Nb2TiO6 (P-3m1)

Nb2TiO6 was derived from Hf2ZrO6 (P-3m1; itself made from HfO2 by substitution) by replacing Zr by Ti, then replacing Hf by Nb.

We optimised the atoms and lattice with plane-wave PBEsol in VASP, keeping the symmetry. For comparison we relaxed it with the machine-learned potential SevenNet-0.

Computing times, on virtual CPUs of a shared server
Method | k-points | One run
PBEsol (VASP) | 10×10×4 | 4.4 min on 1 CPU
r2SCAN+rVV10 (VASP) | 10×10×4 | 6.9 min on 4 CPUs
SevenNet-0 | n/a | under 1 s on 1 CPU
One run is the wall time to compute the 9-atom cell from scratch, at fixed geometry with those k-points, plus any analysis of its bands, orbitals and charges, which differs between methods.

A machine-learned potential finds that this structure, once disturbed, distorts and gains at least 116 meV per atom. PBEsol often misses the gap of magnetic compounds like this one. The density of states is a broadened average over interpolated bands, and can be 20% or more from the value at the Fermi level itself. Bulk Nb2TiO6 was computed with parallel spins. At its relaxed geometry under PBEsol, the lower of two antiparallel starts ends within 15 meV per magnetic atom, so the true order is left open.

{"space_group": "P-3m1 (No. 164)", "abc_angstrom": [3.505, 3.505, 8.304], "angles": [90, 90, 120], "sites": [["O", "2d", 0.6667, 0.3333, 0.4184], ["O", "2c", 0, 0, 0.2452], ["O", "2d", 0.3333, 0.6667, 0.0869], ["Ti", "1b", 0, 0, 0.5], ["Nb", "2d", 0.6667, 0.3333, 0.1766]]}

Property | PBEsol | SevenNet-0
Formation energy (eV/atom) | −2.642 | −2.512
Spin moment per atom (μB) | 0.03 | n/a
Volume per atom (Å³) | 9.81 | 10.19
Bulk modulus (GPa) | n/a | 202
Density of states at E_F (states/eV per atom) | 0.96 | n/a

It has no band gap in PBEsol, and the states at the Fermi level are mainly Nb d and Ti d. Local-orbital LDA in the program SIESTA disagrees on the spin moment per atom, giving 0.21 μB.

At 0 K, SevenNet-0 finds it unstable, with imaginary vibration in a supercell of 36 atoms (down to 149i cm⁻¹).